Relaxed structures: ScGaN2

In ScGaN2, every Sc atom was replaced by Ti, Y or In. Each began in the structure of ScGaN2, and the atoms and the lattice relaxed within its symmetry.

ScGaN2 (R3m), relaxed in HSE06:
{"group": "R3m", "cell": {"a": 3.306, "c": 32.623}, "sites": [["Ga", "3a", 0, 0, 0.0029], ["Ga", "3a", 0, 0, 0.748], ["N", "3a", 0, 0, 0.0626], ["N", "3a", 0, 0, 0.3171], ["N", "3a", 0, 0, 0.5621], ["N", "3a", 0, 0, 0.8078], ["Sc", "3a", 0, 0, 0.2522], ["Sc", "3a", 0, 0, 0.4973]]}

TiGaN2 (R3m), relaxed in PBEsol:
{"group": "R3m", "cell": {"a": 3.191, "c": 31.689}, "sites": [["Ga", "3a", 0, 0, 0.2511], ["Ga", "3a", 0, 0, 0.9999], ["N", "3a", 0, 0, 0.1892], ["N", "3a", 0, 0, 0.4366], ["N", "3a", 0, 0, 0.6862], ["N", "3a", 0, 0, 0.9379], ["Ti", "3a", 0, 0, 0.499], ["Ti", "3a", 0, 0, 0.75]]}

TiGaN2 (R3m), relaxed in HSE06:
{"group": "R3m", "cell": {"a": 3.195, "c": 31.685}, "sites": [["Ga", "3a", 0, 0, 0.2513], ["Ga", "3a", 0, 0, 0], ["N", "3a", 0, 0, 0.1894], ["N", "3a", 0, 0, 0.436], ["N", "3a", 0, 0, 0.6864], ["N", "3a", 0, 0, 0.938], ["Ti", "3a", 0, 0, 0.4985], ["Ti", "3a", 0, 0, 0.7504]]}

YGaN2 (R3m), relaxed in r2SCAN:
{"group": "R3m", "cell": {"a": 3.445, "c": 34.347}, "sites": [["Ga", "3a", 0, 0, 0.254], ["Ga", "3a", 0, 0, 0.994], ["N", "3a", 0, 0, 0.1977], ["N", "3a", 0, 0, 0.4385], ["N", "3a", 0, 0, 0.678], ["N", "3a", 0, 0, 0.9375], ["Y", "3a", 0, 0, 0.5051], ["Y", "3a", 0, 0, 0.7451]]}

YGaN2 (R3m), relaxed in PBEsol:
{"group": "R3m", "cell": {"a": 3.429, "c": 34.227}, "sites": [["Ga", "3a", 0, 0, 0.0056], ["Ga", "3a", 0, 0, 0.7461], ["N", "3a", 0, 0, 0.0625], ["N", "3a", 0, 0, 0.3217], ["N", "3a", 0, 0, 0.5615], ["N", "3a", 0, 0, 0.8026], ["Y", "3a", 0, 0, 0.2548], ["Y", "3a", 0, 0, 0.4952]]}

YGaN2 (R3m), relaxed in HSE06:
{"group": "R3m", "cell": {"a": 3.442, "c": 34.268}, "sites": [["Ga", "3a", 0, 0, 0.2538], ["Ga", "3a", 0, 0, 0.9941], ["N", "3a", 0, 0, 0.1974], ["N", "3a", 0, 0, 0.4385], ["N", "3a", 0, 0, 0.6783], ["N", "3a", 0, 0, 0.9374], ["Y", "3a", 0, 0, 0.5051], ["Y", "3a", 0, 0, 0.7453]]}

YGaN2 (R3m), held on the lattice of ScGaN2, relaxed in r2SCAN:
{"group": "R3m", "cell": {"a": 3.307, "c": 32.669}, "sites": [["Ga", "3a", 0, 0, 0.2552], ["Ga", "3a", 0, 0, 0.9947], ["N", "3a", 0, 0, 0.1983], ["N", "3a", 0, 0, 0.4383], ["N", "3a", 0, 0, 0.6769], ["N", "3a", 0, 0, 0.9374], ["Y", "3a", 0, 0, 0.5048], ["Y", "3a", 0, 0, 0.7443]]}

YGaN2 (R3m), held on the lattice of ScGaN2, relaxed in PBEsol:
{"group": "R3m", "cell": {"a": 3.296, "c": 32.563}, "sites": [["Ga", "3a", 0, 0, 0.2552], ["Ga", "3a", 0, 0, 0.995], ["N", "3a", 0, 0, 0.1981], ["N", "3a", 0, 0, 0.4382], ["N", "3a", 0, 0, 0.6771], ["N", "3a", 0, 0, 0.9374], ["Y", "3a", 0, 0, 0.5045], ["Y", "3a", 0, 0, 0.7444]]}

YGaN2 (R3m), held on the lattice of ScGaN2, relaxed in HSE06:
{"group": "R3m", "cell": {"a": 3.306, "c": 32.623}, "sites": [["Ga", "3a", 0, 0, 0.0053], ["Ga", "3a", 0, 0, 0.745], ["N", "3a", 0, 0, 0.0627], ["N", "3a", 0, 0, 0.3227], ["N", "3a", 0, 0, 0.5617], ["N", "3a", 0, 0, 0.802], ["Y", "3a", 0, 0, 0.2554], ["Y", "3a", 0, 0, 0.4952]]}
